Monoclinic Zr4Ga2S from first principles

The starting structure is a calculated one from the Alexandria database (agm006045797).

r2SCAN: meta-GGA DFT (VASP), gave the structure
PBEsol: plane-wave DFT (GPAW), relaxed for itself
PET-OMat-S: machine-learned potential, relaxed for itself

Computing times, on virtual CPUs of a shared Intel Xeon server
Method | k-points | One run
r2SCAN (VASP) | 11×11×6 | not given
r2SCAN (GPAW) | 11×11×6 | 14 min on 8 CPUs
PBEsol (GPAW) | 11×11×6 | 4.7 min on 8 CPUs
mBEEF (VASP) | 11×11×6 | not given
PET-OMat-S | n/a | under 1 s on 1 CPU
One run is the wall time to compute the 7-atom cell from scratch, at fixed geometry with those k-points, plus any analysis of its bands, orbitals and charges, which differs between methods.

The formation energy's elemental references include the S8 molecule. The density of states is a broadened average over interpolated bands, and can be 20% or more from the value at the Fermi level itself.

The crystal is monoclinic (C2/m). Its primitive cell in extended XYZ format, in Å:
7
Lattice="5.5164 -1.8949 -0.0084 5.5164 1.8949 -0.0084 -4.426 0 6.5381" pbc="T T T"
S 0 0 0
Ga 2.708 0 2.164
Ga 3.899 0 4.357
Zr -0.568 0 2.466
Zr 7.175 0 4.055
Zr -0.482 0 6.035
Zr 7.089 0 0.486

Property | Method and value
Formation energy (eV/atom) | r2SCAN gives −0.962, PBEsol gives −0.934, PET-OMat-S gives −0.856
Volume per atom (Å³) | r2SCAN gives 19.51, PBEsol gives 18.92, PET-OMat-S gives 19.64
Bulk modulus (GPa) | PET-OMat-S gives 115
Density of states at E_F (states/eV per atom) | r2SCAN gives 0.68, PBEsol gives 0.73

It has no band gap in r2SCAN, and the states at the Fermi level are mainly Zr d.

At 0 K, PET-OMat-S finds no imaginary vibration in a supercell of 56 atoms.